Relaxed structures: Y2ScInN4

In Y2ScInN4, every In atom was replaced by Al or Ga. Each began in the structure of Y2ScInN4, and the atoms and the lattice relaxed within its symmetry.

Y2ScGaN4 (P2/m), held on the lattice of Y2ScInN4, relaxed in PBEsol (VASP):
{"group": "P2/m", "cell": {"a": 5.744, "b": 3.345, "c": 5.818, "beta": 110.47}, "sites": [["Ga", "1g", 0.5, 0, 0.5], ["N", "2m", 0.2577, 0, 0.7619], ["N", "2n", 0.2708, 0.5, 0.2599], ["Sc", "1e", 0.5, 0.5, 0], ["Y", "1a", 0, 0, 0], ["Y", "1f", 0, 0.5, 0.5]]}
